Computed properties of LiPb2Se6I (Fm-3m)

This crystal was modelled from NaPb2O6I (Fm-3m) by replacing Na by Li, then replacing O by Se.

We optimised the atoms and lattice with plane-wave PBE in VASP, keeping the symmetry. For comparison we relaxed it with the machine-learned potential MACE-MPA-0 and r2SCAN (VASP).

Computing times, on virtual CPUs of a shared server
Method | k-points | One run
PBE (VASP) | 6×6×6 | 2.6 min on 2 CPUs
r2SCAN (VASP) | 6×6×6 | 3.6 min on 4 CPUs
HSE03 (VASP) | 3×3×3 | 7.7 min on 6 CPUs
MACE-MPA-0 | n/a | under 1 s on 1 CPU
One run is the wall time to compute the 10-atom cell from scratch, at fixed geometry with those k-points, plus any analysis of its bands, orbitals and charges, which differs between methods.

A machine-learned potential finds that this structure, once disturbed, distorts and gains at least 443 meV per atom. The density of states is a broadened average over interpolated bands, and can be 20% or more from the value at the Fermi level itself. The formation energy's elemental references include the I2 molecule.

Formation energy (eV/atom): PBE gives 0.149, MACE-MPA-0 gives 0.176, r2SCAN gives 0.131
Volume per atom (Å³): PBE gives 27.15, MACE-MPA-0 gives 28.50, r2SCAN gives 26.60
Density of states at E_F (states/eV per atom): PBE gives 0.61, r2SCAN gives 0.67
Highest phonon at Γ (cm⁻¹): MACE-MPA-0 gives 398

It has no band gap in PBE, and the states at the Fermi level are mainly Se p.

At 0 K, local-orbital WC in the program SIESTA finds it unstable, with imaginary vibration at the zone centre (down to 94i cm⁻¹). In PBE it is unstable against its elements.

The crystal is cubic (Fm-3m). Its primitive cell in extended XYZ format, in Å:
10
Lattice="3.6341 -2.0981 5.9344 0 4.1963 5.9344 -3.6341 -2.0981 5.9344" pbc="T T T"
Se 1.742 1.006 10.324
Se 0 2.012 7.479
Se 1.742 -1.006 7.479
Se -1.742 -1.006 7.479
Se 0 -2.012 10.324
Se -1.742 1.006 10.324
Li 0 0 8.902
I 0 0 0
Pb 0 0 13.353
Pb 0 0 4.451